Relaxed structures: Sc2CrMnCSi2

The Cr and Mn atoms of Sc2CrMnCSi2 were arranged in different patterns on the sites that they share. All patterns used one cell of 21 atoms with 6 of these sites, and the atoms and the lattice relaxed.

Sc2CrMnCSi2 (Cm), Cm order with 100% unlike pairs, spin-polarized, relaxed in r2SCAN (doubtful):
{"group": "Cm", "cell": {"a": 10.426, "b": 3.585, "c": 6.696, "beta": 125.69}, "sites": [["C", "2a", 0.0695, 0.5, 0.287], ["Cr", "2a", 0.3647, 0, 0.2032], ["Mn", "2a", 0.2742, 0.5, 0.3673], ["Sc", "2a", 0.0024, 0, 0.005], ["Sc", "2a", 0.1369, 0, 0.5682], ["Si", "2a", 0.2038, 0.5, 0.9476], ["Si", "2a", 0.431, 0, 0.6211]]}

Sc2CrMnCSi2 (Cm), Cm order with 100% unlike pairs, spin-polarized, relaxed in PBEsol:
{"group": "Cm", "cell": {"a": 10.198, "b": 3.489, "c": 6.587, "beta": 124.95}, "sites": [["C", "2a", 0.0715, 0.5, 0.2875], ["Cr", "2a", 0.3674, 0, 0.209], ["Mn", "2a", 0.2734, 0.5, 0.3635], ["Sc", "2a", 0.0004, 0, 0.9999], ["Sc", "2a", 0.1378, 0, 0.5715], ["Si", "2a", 0.2048, 0.5, 0.9515], ["Si", "2a", 0.4272, 0, 0.6163]]}

Sc2CrMnCSi2 (Cm), Cm order with 33% unlike pairs, spin-polarized, relaxed in PBEsol:
{"group": "Cm", "cell": {"a": 10.214, "b": 10.487, "c": 6.584, "beta": 125.06}, "sites": [["C", "2a", 0.2362, 0, 0.2857], ["C", "4b", 0.2403, 0.3335, 0.2894], ["Cr", "2a", 0.4419, 0, 0.3643], ["Cr", "4b", 0.0356, 0.3402, 0.2106], ["Mn", "2a", 0.0353, 0, 0.2066], ["Mn", "4b", 0.4417, 0.327, 0.3669], ["Sc", "2a", 0.1745, 0.5, 0.0073], ["Sc", "2a", 0.3101, 0.5, 0.5777], ["Sc", "4b", 0.1675, 0.166, 0.9992], ["Sc", "4b", 0.305, 0.1675, 0.571], ["Si", "2a", 0.089, 0, 0.6026], ["Si", "2a", 0.3676, 0, 0.9395], ["Si", "4b", 0.1027, 0.3332, 0.6267], ["Si", "4b", 0.3808, 0.3329, 0.963]]}
